CsTlVO3 (Cmcm)

The starting structure is that of CsNaTiO3 (Cmcm), with Ti replaced by V, and Na replaced by Tl.

Method
VASP relaxed the atoms and the lattice in PBE+U, with PBE PAW potentials (O, V_pv, Cs_sv, Tl_d), a 520 eV cutoff, Gaussian smearing of 0.05 eV, U = 3.25 eV on V d and 4×4×4 k-points along the computed cell's own vectors. r2SCAN was run once at that geometry, with no U, from the same starting spins. The spins are collinear and spin–orbit coupling is left out, so no moment has an orbital part. An atom's moment is the part within a sphere round it, so the atoms' moments needn't add up to the cell's. In a test, such moments on V to Ni lay typically 0.2 to 0.4 μB from measured ordered moments. In a test, a search of spin orders like the one below ended with antiparallel spins for three in four known antiferromagnets, and with parallel ones for seven in eight ferromagnets.

Computing times, on virtual CPUs of a shared server
Method | k-points | Work | Runs | Total CPU time
PBE+U (VASP) | 4×4×4 | 1 cell of 12 atoms, relaxed | 6 | 4.8 h
r2SCAN (VASP) | 4×4×4 | 1 cell of 12 atoms, fixed geometry | 1 | 38 min
A total includes any relaxation, mostly from another method's geometry, and further runs for band edges, spin states, other properties or references, whose cells and meshes can differ.

The atoms moved far, or the cell changed much in shape, as it relaxed. So its bonds may not be those of the starting structure. The PBE+U formation energy is against the pure elements, each relaxed by the same method but with no U on V. It includes the fitted corrections of Wang et al. (2021) that the Materials Project uses: −0.687 eV for each O and −1.700 eV for each V. In a test on known compounds, such values lay typically 0.05 eV per atom from measured enthalpies, and over 0.18 in one case of ten. It doesn't show whether the crystal is stable against other compounds.

Structure
The crystal is orthorhombic (Cmcm). Its 12-atom cell in JSON:
{"lattice_angstrom": [[2.9419, -7.7597, 0.0], [2.9419, 7.7597, 0.0], [0.0, 0.0, 5.4945]], "species": ["O", "O", "O", "O", "O", "O", "V", "V", "Cs", "Cs", "Tl", "Tl"], "fractional": [[0.8446, 0.1554, 0.75], [0.2122, 0.2122, 0.5], [0.7878, 0.7878, 0.0], [0.2122, 0.2122, 0.0], [0.7878, 0.7878, 0.5], [0.1554, 0.8446, 0.25], [0.9561, 0.0439, 0.75], [0.0439, 0.9561, 0.25], [0.7582, 0.2418, 0.25], [0.2418, 0.7582, 0.75], [0.5829, 0.4171, 0.75], [0.4171, 0.5829, 0.25]]}

Spin moments in μB, in the same order of atoms:
PBE+U: −0.07 −0.02 −0.02 −0.02 −0.02 −0.07 1.06 1.06 0.00 0.00 0.00 0.00
r2SCAN: −0.07 −0.02 −0.02 −0.02 −0.02 −0.07 1.04 1.04 0.00 0.00 0.00 0.00

Results
Net spin moment of the 12-atom cell: PBE+U gives 2.00 μB, r2SCAN gives 2.00 μB
Formation energy: PBE+U gives −2.003 eV/atom
Volume: PBE+U gives 20.90 Å³ per atom

In PBE+U the state given has parallel spins, and a gap at the computed k-points. Its spins started with sizes of 3 μB on V. The crystal was first relaxed from a start with parallel spins, and two other patterns of signs were then tried at that geometry. The first state is the one given. The nearest other had antiparallel spins that cancel, and lay within 1 meV per atom of V of it, above or below. So small a difference leaves the true order open. The relaxation kept the symmetry of the atoms and their starting spins. Any distortions of under 0.02 Å were then averaged out.